Crystal record: Ca3LaVO6 (C2/c)

The starting structure is that of Sr3ScNiO6 (R-3c), with Ni replaced by V, Sc replaced by La, and Sr replaced by Ca.

VASP relaxed the atoms and the lattice in PBE+U, with PBE PAW potentials (O, Ca_pv, V_pv, La), a 520 eV cutoff, Gaussian smearing of 0.05 eV, U = 3.25 eV on V d and 4×4×4 k-points along the computed cell's own vectors. r2SCAN was run once at that geometry, with no U, from the same starting spins. The spins are collinear and spin–orbit coupling is left out, so no moment has an orbital part. An atom's moment is the part within a sphere round it, so the atoms' moments needn't add up to the cell's. In a test, such moments on V to Ni lay typically 0.2 to 0.4 μB from measured ordered moments. In a test, a search of spin orders like the one below ended with antiparallel spins for three in four known antiferromagnets, and with parallel ones for seven in eight ferromagnets.

Computing times, on virtual CPUs of a shared Intel Xeon server
Method | k-points | Work | Runs | Total CPU time
PBE+U (VASP) | 4×4×4 | 1 cell of 22 atoms, relaxed | 13 | 13 h
r2SCAN (VASP) | 4×4×4 | 1 cell of 22 atoms, fixed geometry | 1 | 3.3 h
A total includes any relaxation, mostly from another method's geometry, and further runs for band edges, spin states, other properties or references, whose cells and meshes can differ.

The PBE+U formation energy is against the pure elements, each relaxed by the same method but with no U on V. It includes the fitted corrections of Wang et al. (2021) that the Materials Project uses: −0.687 eV for each O and −1.700 eV for each V. In a test on known compounds, such values lay typically 0.05 eV per atom from measured enthalpies, and over 0.18 in one case of ten. It doesn't show whether the crystal is stable against other compounds.

The crystal is monoclinic, C2/c (No. 15), with a = 9.425 Å, b = 9.625 Å, c = 6.637 Å, β = 90.5°. These and the sites are of the conventional cell, and the computed one has 22 atoms.

Element | Site | Position | Spin moment in PBE+U (μB) | Spin moment in r2SCAN (μB)
O | 8f | 0.2534, 0.1831, 0.2046 | 0.00 | −0.01
O | 8f | 0.1280, 0.0777, 0.5796 | 0.00 | −0.01
O | 8f | 0.0705, 0.3657, 0.4430 | −0.01 | −0.01
Ca | 8f | 0.1844, 0.4316, 0.1204 | 0.00 | 0.01
Ca | 4e | 0, 0.1070, 1/4 | 0.00 | 0.01
V | 4d | 1/4, 3/4, 0 | 1.81 | 1.77
La | 4e | 0, 0.7446, 1/4 | 0.04 | 0.06

Property | Method and value
Net spin moment of the 22-atom cell | PBE+U gives 4.00 μB, r2SCAN gives 4.00 μB
Formation energy | PBE+U gives −3.154 eV/atom
Volume | PBE+U gives 13.68 Å³ per atom

In PBE+U the state given has parallel spins, and a gap at the computed k-points. Its spins started with sizes of 3 μB on V. The crystal was first relaxed from a start with parallel spins, and one other pattern of signs was then tried at that geometry. The first state was taken further. The other had antiparallel spins that cancel, and lay 35 meV per atom of V above it. An order that wasn't tried may lie lower. While the symmetry was kept, the lowest of these states had partly filled d levels and no gap. So it was relaxed again with no symmetry, which lets the d orbitals fill otherwise. That lowered it by 44 meV per atom, and gave the structure and values here. The orders weren't compared again. Any distortions of under 0.02 Å were then averaged out. The crystal started in the space group R-3c and ended in C2/c. That change may belong to this one state at 0 K, and need not be seen in a sample.